Relaxed structures: TlBiGe2N4

In TlBiGe2N4, every Bi atom was replaced by As, Y or Sb. Each began in the structure of TlBiGe2N4, and the atoms and the lattice relaxed within its symmetry.

TlYGe2N4 (I-4), held on the lattice of TlBiGe2N4, relaxed in PBEsol (VASP):
{"group": "I-4", "cell": {"a": 5.462, "c": 7.901}, "sites": [["Ge", "2a", 0, 0, 0], ["Ge", "2c", 0, 0.5, 0.25], ["N", "8g", 0.1558, 0.7292, 0.1092], ["Tl", "2d", 0, 0.5, 0.75], ["Y", "2b", 0, 0, 0.5]]}
